Relaxed structures: TaMnPt2

In TaMnPt2, a fraction x of the Mn atoms was replaced by V. Every composition used one cell of 8 atoms with 2 of these sites, and the atoms and the lattice relaxed.

TaMnPt2 (Fmmm), spin-polarized, relaxed in r2SCAN:
{"group": "Fmmm", "cell": {"a": 5.553, "b": 5.557, "c": 7.891}, "sites": [["Mn", "4b", 0, 0, 0.5], ["Pt", "8f", 0.25, 0.25, 0.25], ["Ta", "4a", 0, 0, 0]]}

TaMnPt2 (Fmmm), spin-polarized, relaxed in PBEsol:
{"group": "Fmmm", "cell": {"a": 5.458, "b": 5.46, "c": 7.891}, "sites": [["Mn", "4b", 0, 0, 0.5], ["Pt", "8f", 0.25, 0.25, 0.25], ["Ta", "4a", 0, 0, 0]]}

TaMnPt2 (Fmmm), spin-polarized, relaxed in HSE06:
{"group": "Fmmm", "cell": {"a": 5.619, "b": 5.624, "c": 7.838}, "sites": [["Mn", "4b", 0, 0, 0.5], ["Pt", "8f", 0.25, 0.25, 0.25], ["Ta", "4a", 0, 0, 0]]}

TaMnPt2 (Fmmm), spin-polarized, relaxed in HSEsol:
{"group": "Fmmm", "cell": {"a": 5.56, "b": 5.563, "c": 7.798}, "sites": [["Mn", "4b", 0, 0, 0.5], ["Pt", "8f", 0.25, 0.25, 0.25], ["Ta", "4a", 0, 0, 0]]}

Ta2MnVPt4 (Cmmm), spin-polarized, relaxed in PBEsol:
{"group": "Cmmm", "cell": {"a": 5.445, "b": 7.955, "c": 5.452}, "sites": [["Mn", "2d", 0, 0, 0.5], ["Pt", "8m", 0.25, 0.25, 0.2495], ["Ta", "2a", 0, 0, 0], ["Ta", "2c", 0, 0.5, 0.5], ["V", "2b", 0, 0.5, 0]]}

Ta2MnVPt4 (Cmmm), spin-polarized, relaxed in HSE06:
{"group": "Cmmm", "cell": {"a": 5.573, "b": 7.947, "c": 5.538}, "sites": [["Mn", "2d", 0, 0, 0.5], ["Pt", "8m", 0.25, 0.25, 0.2484], ["Ta", "2a", 0, 0, 0], ["Ta", "2c", 0, 0.5, 0.5], ["V", "2b", 0, 0.5, 0]]}

Ta2MnVPt4 (Cmmm), spin-polarized, relaxed in HSEsol:
{"group": "Cmmm", "cell": {"a": 5.511, "b": 7.91, "c": 5.476}, "sites": [["Mn", "2d", 0, 0, 0.5], ["Pt", "8m", 0.25, 0.25, 0.2486], ["Ta", "2a", 0, 0, 0], ["Ta", "2c", 0, 0.5, 0.5], ["V", "2b", 0, 0.5, 0]]}

TaVPt2 (Fmmm), relaxed in r2SCAN:
{"group": "Fmmm", "cell": {"a": 5.471, "b": 5.477, "c": 8.051}, "sites": [["Pt", "8f", 0.25, 0.25, 0.25], ["Ta", "4a", 0, 0, 0], ["V", "4b", 0, 0, 0.5]]}

TaVPt2 (Fmmm), relaxed in PBEsol:
{"group": "Fmmm", "cell": {"a": 5.442, "b": 5.447, "c": 8.01}, "sites": [["Pt", "8f", 0.25, 0.25, 0.25], ["Ta", "4a", 0, 0, 0], ["V", "4b", 0, 0, 0.5]]}

TaVPt2 (Fmmm), relaxed in HSE06:
{"group": "Fmmm", "cell": {"a": 5.456, "b": 5.461, "c": 8.036}, "sites": [["Pt", "8f", 0.25, 0.25, 0.25], ["Ta", "4a", 0, 0, 0], ["V", "4b", 0, 0, 0.5]]}
